Relaxed structures: Ti6PtPd

In Ti6PtPd, every Pt atom was replaced by Cu or Au. Each began in the structure of Ti6PtPd, and the atoms and the lattice relaxed within its symmetry.

Ti6PtPd (Pm-3), relaxed in rev-vdW-DF2 (VASP):
{"group": "Pm-3", "cell": {"a": 5.015}, "sites": [["Pd", "1a", 0, 0, 0], ["Pt", "1b", 0.5, 0.5, 0.5], ["Ti", "6f", 0, 0.5, 0.2515]]}

Ti6PtPd (Pm-3), relaxed in SCAN+rVV10 (VASP):
{"group": "Pm-3", "cell": {"a": 5.003}, "sites": [["Pd", "1a", 0, 0, 0], ["Pt", "1b", 0.5, 0.5, 0.5], ["Ti", "6f", 0, 0.5, 0.2525]]}

Ti6PtPd (Pm-3), relaxed in r2SCAN+SOC (our DFT code):
{"group": "Pm-3", "cell": {"a": 5.029}, "sites": [["Pd", "1a", 0, 0, 0], ["Pt", "1b", 0.5, 0.5, 0.5], ["Ti", "6f", 0, 0.5, 0.2524]]}

Ti6CuPd (Pm-3), relaxed in rev-vdW-DF2 (VASP):
{"group": "Pm-3", "cell": {"a": 4.992}, "sites": [["Cu", "1b", 0.5, 0.5, 0.5], ["Pd", "1a", 0, 0, 0], ["Ti", "6f", 0, 0.5, 0.2523]]}

Ti6CuPd (Pm-3), relaxed in r2SCAN+SOC (our DFT code):
{"group": "Pm-3", "cell": {"a": 5.008}, "sites": [["Cu", "1b", 0.5, 0.5, 0.5], ["Pd", "1a", 0, 0, 0], ["Ti", "6f", 0, 0.5, 0.2528]]}

Ti6CuPd (Pm-3), relaxed in HSE06 (our DFT code):
{"group": "Pm-3", "cell": {"a": 5.008}, "sites": [["Cu", "1b", 0.5, 0.5, 0.5], ["Pd", "1a", 0, 0, 0], ["Ti", "6f", 0, 0.5, 0.2505]]}

Ti6AuPd (Pm-3), relaxed in rev-vdW-DF2 (VASP):
{"group": "Pm-3", "cell": {"a": 5.046}, "sites": [["Au", "1b", 0.5, 0.5, 0.5], ["Pd", "1a", 0, 0, 0], ["Ti", "6f", 0, 0.5, 0.2482]]}

Ti6AuPd (Pm-3), relaxed in SCAN+rVV10 (VASP):
{"group": "Pm-3", "cell": {"a": 5.035}, "sites": [["Au", "1b", 0.5, 0.5, 0.5], ["Pd", "1a", 0, 0, 0], ["Ti", "6f", 0, 0.5, 0.2475]]}
